Relaxed structures: SnS2

In strained SnS2, one Sn atom in 9 was replaced by Sb, Hf or Bi. All runs used one cell of 27 atoms, in which the atoms and the lattice normal to the strained plane relaxed.

SnS2 (P-3m1), under -2.4% of biaxial strain in the (0001) plane, relaxed in PBE+D3(BJ) (GPAW):
{"group": "P-3m1", "cell": {"a": 3.579, "c": 5.899}, "sites": [["S", "2d", "1/3", "2/3", 0.2554], ["Sn", "1a", 0, 0, 0]]}

Sb substituting for Sn in SnS2 (P-3m1), under -2.4% of biaxial strain in the (0001) plane, 1 in 9, spin-polarized, relaxed in PBE+D3(BJ) (GPAW):
{"group": "R-3m", "cell": {"a": 10.738, "c": 17.687}, "sites": [["S", "18h", 0.1077, 0.5538, 0.5798], ["S", "18h", 0.111, 0.5555, 0.9147], ["S", "18h", 0.111, 0.222, 0.5816], ["Sb", "3a", 0, 0, 0], ["Sn", "6c", 0, 0, 0.3331], ["Sn", "18f", 0, 0.3337, 0]]}

Hf substituting for Sn in SnS2 (P-3m1), under -2.4% of biaxial strain in the (0001) plane, 1 in 9, relaxed in PBE+D3(BJ) (GPAW):
{"group": "R-3m", "cell": {"a": 10.738, "c": 17.734}, "sites": [["Hf", "3a", 0, 0, 0], ["S", "18h", 0.1096, 0.5548, 0.9145], ["S", "18h", 0.1103, 0.2207, 0.9146], ["S", "18h", 0.1108, 0.2217, 0.5826], ["Sn", "6c", 0, 0, 0.331], ["Sn", "18f", 0, 0.3324, 0]]}

Bi substituting for Sn in SnS2 (P-3m1), under -2.4% of biaxial strain in the (0001) plane, 1 in 9, relaxed in PBE+D3(BJ) (GPAW):
{"group": "R-3m", "cell": {"a": 10.738, "c": 17.781}, "sites": [["Bi", "3a", 0, 0, 0], ["S", "18h", 0.0995, 0.5497, 0.5787], ["S", "18h", 0.111, 0.2219, 0.2486], ["S", "18h", 0.1111, 0.5555, 0.2482], ["Sn", "6c", 0, 0, 0.3338], ["Sn", "18f", 0, 0.3343, 0]]}
